Relaxed structures: NaUO4

One point defect at a time was put into NaUO4: O vacancy (4-fold site); U vacancy. The perfect cell has 24 atoms. In each cell the atoms and the lattice relaxed.

A neutral O vacancy (4-fold site) in NaUO4 (R-3m), 24-atom cell, spin-polarized, relaxed in PBEsol:
{"group": "R3m", "cell": {"a": 7.707, "c": 18.256}, "sites": [["Na", "3a", 0, 0, 0.9993], ["Na", "9b", 0.0192, 0.5096, 0.9988], ["O", "3a", 0, 0, 0.1662], ["O", "3a", 0, 0, 0.3811], ["O", "3a", 0, 0, 0.846], ["O", "9b", 0.0125, 0.5062, 0.1329], ["O", "9b", 0.0163, 0.5081, 0.603], ["O", "9b", 0.1763, 0.3526, 0.7322], ["O", "9b", 0.187, 0.3741, 0.2035], ["U", "3a", 0, 0, 0.4878], ["U", "9b", 0.0012, 0.5006, 0.5012]]}

A neutral O vacancy (4-fold site) in NaUO4 (R-3m), 24-atom cell, spin-polarized, relaxed in r2SCAN:
{"group": "R3m", "cell": {"a": 7.782, "c": 18.178}, "sites": [["Na", "3a", 0, 0, 0.9994], ["Na", "9b", 0.019, 0.5095, 0.9978], ["O", "3a", 0, 0, 0.1654], ["O", "3a", 0, 0, 0.3796], ["O", "3a", 0, 0, 0.8468], ["O", "9b", 0.0141, 0.5071, 0.132], ["O", "9b", 0.0162, 0.5081, 0.6032], ["O", "9b", 0.1757, 0.3515, 0.7326], ["O", "9b", 0.1907, 0.3813, 0.205], ["U", "3a", 0, 0, 0.4872], ["U", "9b", 0.0009, 0.5005, 0.5016]]}

A neutral U vacancy in NaUO4 (R-3m), 24-atom cell, spin-polarized, relaxed in PBEsol:
{"group": "R-3m", "cell": {"a": 8.206, "c": 16.438}, "sites": [["Na", "3b", 0, 0, 0.5], ["Na", "9d", 0, 0.5, 0.5], ["O", "6c", 0, 0, 0.0367], ["O", "6c", 0, 0, 0.3608], ["O", "18h", 0.0163, 0.5082, 0.8867], ["O", "18h", 0.0352, 0.5176, 0.3437], ["U", "9e", 0, 0.5, 0]]}
